Magnetic moments of YMn8Ni4 (I4/mmm)

The starting structure is that of YMn8Fe4 (I4/mmm), with Fe replaced by Ni.

VASP relaxed the atoms and the lattice in PBE, with PBE PAW potentials (Mn_pv, Ni_pv, Y_sv), a 520 eV cutoff, Gaussian smearing of 0.1 eV and 6×3×3 k-points along the computed cell's own vectors. The spins are collinear and spin–orbit coupling is left out, so no moment has an orbital part. An atom's moment is the part within a sphere round it, so the atoms' moments needn't add up to the cell's. In a test, such moments on V to Ni lay typically 0.2 to 0.4 μB from measured ordered moments. In a test, a search of spin orders like the one below ended with antiparallel spins for three in four known antiferromagnets, and with parallel ones for seven in eight ferromagnets.

Computing times, on virtual CPUs of a shared Intel Xeon server
Method | k-points | Work | Runs | Total CPU time
PBE (VASP) | 6×3×3 | 1 cell of 26 atoms, relaxed | 13 | 18 h
A total includes any relaxation, mostly from another method's geometry, and further runs for band edges, spin states, other properties or references, whose cells and meshes can differ.

The PBE formation energy is against the pure elements, each relaxed by the same method, and has no fitted corrections. In a test on known compounds, such values lay typically 0.05 eV per atom from measured enthalpies, and over 0.18 in one case of ten. It doesn't show whether the crystal is stable against other compounds.

Net spin moment of the 26-atom cell: PBE gives 0.00 μB
Formation energy: PBE gives −0.040 eV/atom
Volume: PBE gives 13.34 Å³ per atom

In PBE the state given has antiparallel spins that cancel, and no gap or one of under 0.1 eV. Its spins started with sizes of 4 μB on Mn. The cell was doubled to hold this order. The crystal was first relaxed from a start with parallel spins, and two other patterns of signs were then tried at that geometry. The lower lay 240 meV per atom of Mn below the first state, so it was relaxed in its turn and is the one given. The first had parallel spins, with a net moment of 47.13 μB for this cell. An order that wasn't tried may lie lower. The relaxation kept the symmetry of the atoms and their starting spins. Any distortions of under 0.02 Å were then averaged out.

The crystal is tetragonal (I4/mmm). Its 26-atom cell in JSON:
{"lattice_angstrom": [[0.0, 0.0, 4.7866], [0.0, 8.5125, 0.0], [-8.5125, 0.0, 0.0]], "species": ["Mn", "Mn", "Mn", "Mn", "Mn", "Mn", "Mn", "Mn", "Mn", "Mn", "Mn", "Mn", "Mn", "Mn", "Mn", "Mn", "Ni", "Ni", "Ni", "Ni", "Ni", "Ni", "Ni", "Ni", "Y", "Y"], "fractional": [[0.0, 0.0, 0.6473], [0.0, 0.0, 0.3527], [0.0, 0.6473, 0.0], [0.0, 0.3527, 0.0], [0.0, 0.5, 0.7252], [0.5, 0.0, 0.7748], [0.5, 0.2252, 0.0], [0.0, 0.2748, 0.5], [0.5, 0.5, 0.1473], [0.5, 0.5, 0.8527], [0.5, 0.1473, 0.5], [0.5, 0.8527, 0.5], [0.5, 0.0, 0.2252], [0.0, 0.5, 0.2748], [0.0, 0.7252, 0.5], [0.5, 0.7748, 0.0], [0.25, 0.25, 0.75], [0.75, 0.25, 0.75], [0.25, 0.25, 0.25], [0.25, 0.75, 0.75], [0.75, 0.75, 0.25], [0.25, 0.75, 0.25], [0.75, 0.75, 0.75], [0.75, 0.25, 0.25], [0.0, 0.0, 0.0], [0.5, 0.5, 0.5]]}

Spin moments in μB, in the same order of atoms:
PBE: 2.99 2.99 −2.99 −2.99 2.95 −2.95 2.95 −2.95 −2.99 −2.99 2.99 2.99 −2.95 2.95 −2.95 2.95 0.00 0.00 0.00 0.00 0.00 0.00 0.00 0.00 0.00 0.00